Relaxed structures: WTe2

In WTe2, one W atom in 8 was replaced by Sc or Cr. All runs used one cell of 24 atoms, in which the atoms and the lattice relaxed.

WTe2 (P63/mmc), relaxed in vdW-DF3-opt2 (Quantum ESPRESSO):
{"group": "P6_3/mmc", "cell": {"a": 3.545, "c": 14.059}, "sites": [["Te", "4f", "1/3", "2/3", 0.6203], ["W", "2c", "1/3", "2/3", 0.25]]}

Sc substituting for W in WTe2 (P63/mmc), 1 in 8, spin-polarized, relaxed in r2SCAN+rVV10 (our DFT code):
{"group": "P-6m2", "cell": {"a": 7.158, "c": 14.183}, "sites": [["Sc", "1a", 0, 0, 0], ["Te", "2g", 0, 0, 0.3748], ["Te", "2i", "2/3", "1/3", 0.1118], ["Te", "6n", 0.1686, 0.3373, 0.1349], ["Te", "6n", 0.5002, 0.0003, 0.374], ["W", "1f", "2/3", "1/3", 0.5], ["W", "3j", 0.0452, 0.5226, 0], ["W", "3k", 0.1672, 0.3344, 0.5]]}

Sc substituting for W in WTe2 (P63/mmc), 1 in 8, spin-polarized, relaxed in rVV10 (our DFT code):
{"group": "P-6m2", "cell": {"a": 7.268, "c": 14.248}, "sites": [["Sc", "1a", 0, 0, 0], ["Te", "2g", 0, 0, 0.3733], ["Te", "2i", "2/3", "1/3", 0.1131], ["Te", "6n", 0.1682, 0.3364, 0.1366], ["Te", "6n", 0.5002, 0.0004, 0.3722], ["W", "1f", "2/3", "1/3", 0.5], ["W", "3j", 0.0461, 0.5231, 0], ["W", "3k", 0.1674, 0.3348, 0.5]]}

Cr substituting for W in WTe2 (P63/mmc), 1 in 8, relaxed in r2SCAN+rVV10 (our DFT code):
{"group": "P-6m2", "cell": {"a": 7.068, "c": 14.159}, "sites": [["Cr", "1a", 0, 0, 0], ["Te", "2g", 0, 0, 0.3729], ["Te", "2i", "2/3", "1/3", 0.1288], ["Te", "6n", 0.0002, 0.5001, 0.3727], ["Te", "6n", 0.1625, 0.3251, 0.1235], ["W", "1f", "2/3", "1/3", 0.5], ["W", "3j", 0.5022, 0.0044, 0], ["W", "3k", 0.1667, 0.3334, 0.5]]}

Cr substituting for W in WTe2 (P63/mmc), 1 in 8, relaxed in rVV10 (our DFT code):
{"group": "P-6m2", "cell": {"a": 7.185, "c": 14.205}, "sites": [["Cr", "1a", 0, 0, 0], ["Te", "2g", 0, 0, 0.3711], ["Te", "2i", "2/3", "1/3", 0.1305], ["Te", "6n", 0.0002, 0.5001, 0.371], ["Te", "6n", 0.1627, 0.3253, 0.1253], ["W", "1f", "2/3", "1/3", 0.5], ["W", "3j", 0.502, 0.0041, 0], ["W", "3k", 0.1667, 0.3333, 0.5]]}

Cr substituting for W in WTe2 (P63/mmc), 1 in 8, relaxed in vdW-DF3-opt2 (Quantum ESPRESSO):
{"group": "P-6m2", "cell": {"a": 7.081, "c": 14.016}, "sites": [["Cr", "1a", 0, 0, 0], ["Te", "2g", 0, 0, 0.3698], ["Te", "2i", "2/3", "1/3", 0.1318], ["Te", "6n", 0.0002, 0.5001, 0.3697], ["Te", "6n", 0.1625, 0.3251, 0.1265], ["W", "1f", "2/3", "1/3", 0.5], ["W", "3j", 0.5022, 0.0043, 0], ["W", "3k", 0.1666, 0.3333, 0.5]]}
